Nb4Ru5Al (P4/mmm)

This crystal was modelled from Ta4Ru5Al (P4/mmm) by replacing Ta by Mo, then replacing Mo by Nb.

How was it computed?
The geometry is from r2SCAN (VASP, 450 eV cutoff) under symmetry constraints. Single-point runs followed with vdW-DF-cx (VASP). Values from PBEsol (GPAW) and the machine-learned potential PET-OMat-S follow a separate relaxation.

Computing times, on virtual CPUs of a shared AMD EPYC server
Method | k-points | One run
r2SCAN (VASP) | 12×12×2 | not given
PBEsol (GPAW) | 12×12×2 | 1.9 min on 8 CPUs
vdW-DF-cx (VASP) | 12×12×2 | not given
TM (VASP) | 12×12×2 | not given
SCAN (VASP) | 12×12×2 | not given
PET-OMat-S | n/a | under 1 s on 1 CPU
One run is the wall time to compute the 10-atom cell from scratch, at fixed geometry with those k-points, plus any analysis of its bands, orbitals and charges, which differs between methods.

The cell's proportions changed by 23% as it relaxed. A machine-learned potential finds that this structure, once disturbed, distorts and gains at least 7 meV per atom. The density of states is a broadened average over interpolated bands, and can be 20% or more from the value at the Fermi level itself.

Where are the atoms?
The crystal is tetragonal (P4/mmm). Its primitive cell in POSCAR format:
Nb4Ru5Al
1.0
3.0789 0 0
0 0 -3.0789
0 16.1634 0
Al Ru Nb
1 5 4
Direct
0 0 0.5
0.5 0.5 0
0.5 0.5 0.2125
0.5 0.5 0.7875
0.5 0.5 0.4072
0.5 0.5 0.5928
0 0 0.1041
0 0 0.8959
0 0 0.3104
0 0 0.6896

What is known of its stability?
At 0 K, PET-OMat-S finds it unstable, with imaginary vibration at the zone centre (down to 31i cm⁻¹).

What does the calculation predict?
Property | Method and value
Formation energy (eV/atom) | r2SCAN gives −0.403, PBEsol gives −0.324, PET-OMat-S gives −0.315
Volume per atom (Å³) | r2SCAN gives 15.32, PBEsol gives 15.02, PET-OMat-S gives 15.60
Bulk modulus (GPa) | PET-OMat-S gives 219
Density of states at E_F (states/eV per atom) | r2SCAN gives 0.85, PBEsol gives 0.92, vdW-DF-cx gives 0.92

It has no band gap in r2SCAN, and the states at the Fermi level are mainly Ru d and Nb d.